Relaxed structures: InGaAsSb

In InGaAsSb, every Sb atom was replaced by P or Bi. Each began in the structure of InGaAsSb, and the atoms and the lattice relaxed within its symmetry.

InGaAsSb (R3m), relaxed in PBEsol (our DFT code):
{"group": "R3m", "cell": {"a": 4.314, "c": 21.118}, "sites": [["As", "3a", 0, 0, 0.6206], ["Ga", "3a", 0, 0, 0.5045], ["In", "3a", 0, 0, 0.9956], ["Sb", "3a", 0, 0, 0.1293]]}

InGaAsSb (R3m), relaxed in r2SCAN+SOC (our DFT code):
{"group": "R3m", "cell": {"a": 4.329, "c": 21.203}, "sites": [["As", "3a", 0, 0, 0.6205], ["Ga", "3a", 0, 0, 0.5047], ["In", "3a", 0, 0, 0.9955], ["Sb", "3a", 0, 0, 0.1293]]}

InGaAsSb (R3m), relaxed in LDA (SIESTA):
{"group": "R3m", "cell": {"a": 4.295, "c": 21.024}, "sites": [["As", "3a", 0, 0, 0.6207], ["Ga", "3a", 0, 0, 0.5043], ["In", "3a", 0, 0, 0.9959], ["Sb", "3a", 0, 0, 0.1292]]}

InGaAsP (R3m), relaxed in PBEsol (our DFT code):
{"group": "R3m", "cell": {"a": 4.068, "c": 20.124}, "sites": [["As", "3a", 0, 0, 0.6191], ["Ga", "3a", 0, 0, 0.4978], ["In", "3a", 0, 0, 0.0034], ["P", "3a", 0, 0, 0.1298]]}

InGaAsP (R3m), relaxed in LDA (SIESTA):
{"group": "R3m", "cell": {"a": 4.056, "c": 20.05}, "sites": [["As", "3a", 0, 0, 0.6192], ["Ga", "3a", 0, 0, 0.4977], ["In", "3a", 0, 0, 0.0033], ["P", "3a", 0, 0, 0.1297]]}

InGaAsBi (R3m), relaxed in PBEsol (our DFT code):
{"group": "R3m", "cell": {"a": 4.39, "c": 21.462}, "sites": [["As", "3a", 0, 0, 0.379], ["Bi", "3a", 0, 0, 0.8712], ["Ga", "3a", 0, 0, 0.4934], ["In", "3a", 0, 0, 0.0065]]}

InGaAsBi (R3m), relaxed in r2SCAN+SOC (our DFT code):
{"group": "R3m", "cell": {"a": 4.409, "c": 21.585}, "sites": [["As", "3a", 0, 0, 0.3791], ["Bi", "3a", 0, 0, 0.8713], ["Ga", "3a", 0, 0, 0.493], ["In", "3a", 0, 0, 0.0066]]}

InGaAsBi (R3m), relaxed in LDA (SIESTA):
{"group": "R3m", "cell": {"a": 4.369, "c": 21.37}, "sites": [["As", "3a", 0, 0, 0.6211], ["Bi", "3a", 0, 0, 0.1287], ["Ga", "3a", 0, 0, 0.5063], ["In", "3a", 0, 0, 0.9939]]}

InGaAsBi (R3m), held on the lattice of InGaAsSb, relaxed in PBEsol (our DFT code):
{"group": "R3m", "cell": {"a": 4.314, "c": 21.118}, "sites": [["As", "3a", 0, 0, 0.6211], ["Bi", "3a", 0, 0, 0.1286], ["Ga", "3a", 0, 0, 0.5065], ["In", "3a", 0, 0, 0.9937]]}

InGaAsBi (R3m), held on the lattice of InGaAsSb, relaxed in PBE (VASP):
{"group": "R3m", "cell": {"a": 4.387, "c": 21.476}, "sites": [["As", "3a", 0, 0, 0.3789], ["Bi", "3a", 0, 0, 0.8714], ["Ga", "3a", 0, 0, 0.4933], ["In", "3a", 0, 0, 0.0064]]}

InGaAsBi (R3m), held on the lattice of InGaAsSb, relaxed in LDA (SIESTA):
{"group": "R3m", "cell": {"a": 4.295, "c": 21.024}, "sites": [["As", "3a", 0, 0, 0.6212], ["Bi", "3a", 0, 0, 0.1286], ["Ga", "3a", 0, 0, 0.5063], ["In", "3a", 0, 0, 0.9939]]}
